Relaxed structures: IrPtRh4Ni2Al8

A uniaxial stress strained IrPtRh4Ni2Al8 along [001]. Positive strain is tensile. Indices refer to the conventional cell of the ordered crystal (Imm2). The atoms and the rest of the lattice relaxed, so that the only stress is the imposed one.

IrPtRh4Ni2Al8 (Imm2), -1.5% uniaxial strain along [001], relaxed in r2SCAN (VASP):
{"group": "Imm2", "cell": {"a": 5.876, "b": 8.472, "c": 8.374}, "sites": [["Al", "4c", 0.2413, 0, 0.7512], ["Al", "4c", 0.2447, 0.5, 0.7486], ["Al", "8e", 0.2462, 0.2516, 0.5003], ["Ir", "2a", 0, 0, 0.0003], ["Ni", "4d", 0, 0.2479, 0.7506], ["Pt", "2b", 0, 0.5, 0.0021], ["Rh", "2a", 0, 0, 0.4974], ["Rh", "2b", 0, 0.5, 0.4988], ["Rh", "4d", 0, 0.2495, 0.2497]]}

IrPtRh4Ni2Al8 (Imm2), -1.5% uniaxial strain along [001], relaxed in PBEsol (GPAW):
{"group": "Imm2", "cell": {"a": 5.87, "b": 8.488, "c": 8.395}, "sites": [["Al", "4c", 0.2412, 0, 0.7512], ["Al", "4c", 0.2442, 0.5, 0.7485], ["Al", "8e", 0.2462, 0.2516, 0.5003], ["Ir", "2a", 0, 0, 0.0006], ["Ni", "4d", 0, 0.2478, 0.7511], ["Pt", "2b", 0, 0.5, 0.0026], ["Rh", "2a", 0, 0, 0.4971], ["Rh", "2b", 0, 0.5, 0.4983], ["Rh", "4d", 0, 0.2492, 0.2494]]}

IrPtRh4Ni2Al8 (Imm2), -3% uniaxial strain along [001], relaxed in r2SCAN (VASP):
{"group": "Imm2", "cell": {"a": 6.183, "b": 8.231, "c": 8.247}, "sites": [["Al", "4c", 0.2435, 0, 0.2488], ["Al", "4c", 0.249, 0.5, 0.2514], ["Al", "8e", 0.2456, 0.2515, 0.4997], ["Ir", "2a", 0, 0, 0.0023], ["Ni", "4d", 0, 0.2493, 0.2487], ["Pt", "2b", 0, 0.5, 0.003], ["Rh", "2a", 0, 0, 0.4986], ["Rh", "2b", 0, 0.5, 0.4977], ["Rh", "4d", 0, 0.2508, 0.7509]]}

IrPtRh4Ni2Al8 (Imm2), -3% uniaxial strain along [001], relaxed in PBEsol (GPAW):
{"group": "Imm2", "cell": {"a": 6.19, "b": 8.232, "c": 8.267}, "sites": [["Al", "4c", 0.243, 0, 0.7512], ["Al", "4c", 0.2482, 0.5, 0.7486], ["Al", "8e", 0.2456, 0.2515, 0.5002], ["Ir", "2a", 0, 0, 0.9981], ["Ni", "4d", 0, 0.2492, 0.7518], ["Pt", "2b", 0, 0.5, 0.9976], ["Rh", "2a", 0, 0, 0.5008], ["Rh", "2b", 0, 0.5, 0.5018], ["Rh", "4d", 0, 0.2507, 0.2488]]}

IrPtRh4Ni2Al8 (Imm2), -4.5% uniaxial strain along [001], relaxed in r2SCAN (VASP):
{"group": "Imm2", "cell": {"a": 6.367, "b": 8.122, "c": 8.119}, "sites": [["Al", "4c", 0.2461, 0, 0.7515], ["Al", "4c", 0.2478, 0, 0.2483], ["Al", "8e", 0.2456, 0.2519, 0.5003], ["Ir", "2a", 0, 0, 0.995], ["Ni", "4d", 0, 0.25, 0.7513], ["Pt", "2b", 0, 0.5, 0.9938], ["Rh", "2a", 0, 0, 0.5042], ["Rh", "2b", 0, 0.5, 0.5054], ["Rh", "4d", 0, 0.2513, 0.2491]]}

IrPtRh4Ni2Al8 (Imm2), -4.5% uniaxial strain along [001], relaxed in PBEsol (GPAW):
{"group": "Imm2", "cell": {"a": 6.381, "b": 8.113, "c": 8.14}, "sites": [["Al", "4c", 0.2455, 0, 0.2484], ["Al", "4c", 0.2484, 0, 0.7518], ["Al", "8e", 0.2456, 0.2519, 0.4998], ["Ir", "2a", 0, 0, 0.0046], ["Ni", "4d", 0, 0.2499, 0.2482], ["Pt", "2b", 0, 0.5, 0.0057], ["Rh", "2a", 0, 0, 0.4962], ["Rh", "2b", 0, 0.5, 0.4949], ["Rh", "4d", 0, 0.2513, 0.7513]]}

IrPtRh4Ni2Al8 (Imm2), -4.5% uniaxial strain along [001], other dimensions held, relaxed in r2SCAN (VASP):
{"group": "Imm2", "cell": {"a": 5.819, "b": 8.479, "c": 8.119}, "sites": [["Al", "4c", 0.2413, 0, 0.7507], ["Al", "4c", 0.2445, 0.5, 0.7487], ["Al", "8e", 0.246, 0.2517, 0.5004], ["Ir", "2a", 0, 0, 0.0005], ["Ni", "4d", 0, 0.248, 0.7513], ["Pt", "2b", 0, 0.5, 0.002], ["Rh", "2a", 0, 0, 0.4971], ["Rh", "2b", 0, 0.5, 0.4985], ["Rh", "4d", 0, 0.2497, 0.2494]]}

IrPtRh4Ni2Al8 (Imm2), -4.5% uniaxial strain along [001], other dimensions held, relaxed in PBEsol (GPAW):
{"group": "Imm2", "cell": {"a": 5.807, "b": 8.5, "c": 8.14}, "sites": [["Al", "4c", 0.2411, 0, 0.7507], ["Al", "4c", 0.2439, 0.5, 0.7486], ["Al", "8e", 0.246, 0.2517, 0.5004], ["Ir", "2a", 0, 0, 0.0008], ["Ni", "4d", 0, 0.2477, 0.7517], ["Pt", "2b", 0, 0.5, 0.0024], ["Rh", "2a", 0, 0, 0.4968], ["Rh", "2b", 0, 0.5, 0.4979], ["Rh", "4d", 0, 0.2494, 0.2492]]}
